Tetragonal MgZnPb2As4 from first principles

MgZnPb2As4 was derived from MgZnSi2As4 (I-4) by replacing Si by Pb.

How was it computed?
Our DFT code relaxed the cell in r2SCAN, with our DFT code's soft PAW datasets, plane waves to 500 eV, Gaussian smearing of 0.02 eV. A copy was also relaxed with PBEsol (our DFT code), the machine-learned potential PET-OMat-S and TM (VASP).

Computing times, on virtual CPUs of a shared AMD EPYC server
Method | k-points | One run
r2SCAN (our DFT code) | 6×6×6 | 2.2 min on 1 CPU
r2SCAN (GPAW) | 6×6×6 | not given
PBEsol (our DFT code) | 6×6×6 | 66 s on 1 CPU
TM (VASP) | 6×6×6 | not given
PET-OMat-S | n/a | under 1 s on 1 CPU
One run is the wall time to compute the 8-atom cell from scratch, at fixed geometry with those k-points, plus any analysis of its bands, orbitals and charges, which differs between methods.

TM is Tao and Mo's meta-GGA, which comes from an expansion of the density matrix.

Where are the atoms?
Tetragonal, I-4 (No. 82), with a = 6.040 Å, c = 12.247 Å
Mg 2a (0, 0, 0)
Pb 2b (0, 0, 1/2), 2c (0, 1/2, 1/4)
Zn 2d (1/2, 0, 1/4)
As 8g (0.276, 0.240, 0.3709)

Mg has 4 As at 2.61 Å; Zn has 4 As at 2.47 Å.

What does the calculation predict?
Property | Method and value
Formation energy (eV/atom) | r2SCAN gives −0.196, PBEsol gives −0.038, PET-OMat-S gives −0.081, TM gives −0.006
Volume per atom (Å³) | r2SCAN gives 27.92, PBEsol gives 27.62, PET-OMat-S gives 28.95, TM gives 27.50
Bulk modulus (GPa) | PBEsol gives 50, PET-OMat-S gives 43
Shear modulus (GPa) | PBEsol gives 21, PET-OMat-S gives 19
Debye temperature from elasticity (K) | PBEsol gives 204, PET-OMat-S gives 199
Highest TO phonon at Γ (cm⁻¹) | PBEsol gives 298, PET-OMat-S gives 283

It has no band gap in r2SCAN.

What is known of its stability?
At 0 K, PBEsol finds no imaginary vibration at the zone centre.